Crystal record: PtCo3SnS2 (R-3m)

The starting structure is that of Co3Sn2S2 (R-3m), with 1/2 of the Sn replaced by Pt in one ordered arrangement.

How was it computed?
The geometry is from PBEsol (GPAW, 650 eV cutoff) under symmetry constraints. Values from the machine-learned potential PET-OMat-S follow a separate relaxation.

Computing times, on virtual CPUs of a shared server
Method | k-points | One run
PBEsol (GPAW) | 9×9×9 | 2.6 min on 8 CPUs
PET-OMat-S | n/a | under 1 s on 1 CPU
One run is the wall time to compute the 7-atom cell from scratch, at fixed geometry with those k-points, plus any analysis of its bands, orbitals and charges, which differs between methods.

A machine-learned potential finds that this structure, once disturbed, distorts and gains at least 13 meV per atom. The density of states is a broadened average over interpolated bands, and can be 20% or more from the value at the Fermi level itself. The orbitals' densities at the program's own Fermi level add up to more than the PBEsol density of states. Two such values in three are over 10% too low, and some by half. The formation energy's elemental references include the S8 molecule. The spins were started parallel, and another order may lie lower.

Where are the atoms?
The crystal is trigonal (R-3m). Its primitive cell in POSCAR format:
PtCo3SnS2
1.0
4.3691 2.588 -1.4942
4.3691 0 2.9883
4.3691 -2.588 -1.4942
S Co Sn Pt
2 3 1 1
Direct
0.7169 0.7169 0.7169
0.2831 0.2831 0.2831
0.5 0 0
0 0.5 0
0 0 0.5
0.5 0.5 0.5
0 0 0

What does the calculation predict?
Formation energy (eV/atom): PBEsol gives −0.145, PET-OMat-S gives −0.105
Spin moment per atom (μB): PBEsol gives 0.38
Volume per atom (Å³): PBEsol gives 14.48, PET-OMat-S gives 15.03
Bulk modulus (GPa): PET-OMat-S gives 100
Density of states at E_F (states/eV per atom): PBEsol gives 0.84

It has no band gap in PBEsol, and the states at the Fermi level are mainly Co d.

What is known of its stability?
At 0 K, PET-OMat-S finds it unstable, with imaginary vibration at the zone centre (down to 49i cm⁻¹).